Relaxed structures: LaAu3Ge

In LaAu3Ge, every Au atom was replaced by Cu or Zn. Each began in the structure of LaAu3Ge, and the atoms and the lattice relaxed within its symmetry.

LaAu3Ge (Cm), relaxed in BEEF-vdW (VASP) (doubtful: it relaxed to a cell whose proportions differ from the given one's by over 8%):
{"group": "Cm", "cell": {"a": 7.862, "b": 6.659, "c": 5.264, "beta": 125.57}, "sites": [["Au", "2a", 0.1858, 0.5, 0.2087], ["Au", "4b", 0.0145, 0.2888, 0.5275], ["Ge", "2a", 0.3045, 0, 0.7462], ["La", "2a", 0, 0, 0.9997]]}

LaCu3Ge (Cm), relaxed in BEEF-vdW (VASP):
{"group": "Cm", "cell": {"a": 6.159, "b": 6.164, "c": 5.735, "beta": 122.39}, "sites": [["Cu", "2a", 0.1207, 0.5, 0.2489], ["Cu", "4b", 0.001, 0.2486, 0.5077], ["Ge", "2a", 0.3726, 0, 0.7491], ["La", "2a", 0.4949, 0.5, 0.9963]]}

LaZn3Ge (started in I4mm), relaxed in BEEF-vdW (VASP):
{"group": "Cm", "cell": {"a": 6.056, "b": 6.055, "c": 6.273, "beta": 118.85}, "sites": [["Ge", "2a", 0.1058, 0.5, 0.2167], ["La", "2a", 0.0005, 0, 0.0065], ["Zn", "2a", 0.376, 0, 0.7587], ["Zn", "4b", 0.4992, 0.2498, 0.5043]]}

LaZn3Ge (Cm), held on the lattice of LaAu3Ge, relaxed in PBEsol (our DFT code):
{"group": "Cm", "cell": {"a": 7.279, "b": 6.481, "c": 5.368, "beta": 124.41}, "sites": [["Ge", "2a", 0.3253, 0, 0.7562], ["La", "2a", 0.0061, 0, 0.9995], ["Zn", "2a", 0.1897, 0.5, 0.2656], ["Zn", "4b", 0.4991, 0.2058, 0.4942]]}

LaZn3Ge (Cm), held on the lattice of LaAu3Ge, relaxed in BEEF-vdW (VASP) (doubtful: it relaxed to a cell whose proportions differ from the given one's by over 8%):
{"group": "Cm", "cell": {"a": 7.864, "b": 6.661, "c": 5.259, "beta": 125.56}, "sites": [["Ge", "2a", 0.3178, 0, 0.7613], ["La", "2a", 0.0057, 0, 0.0031], ["Zn", "2a", 0.196, 0.5, 0.2503], ["Zn", "4b", 0.4999, 0.1984, 0.4975]]}
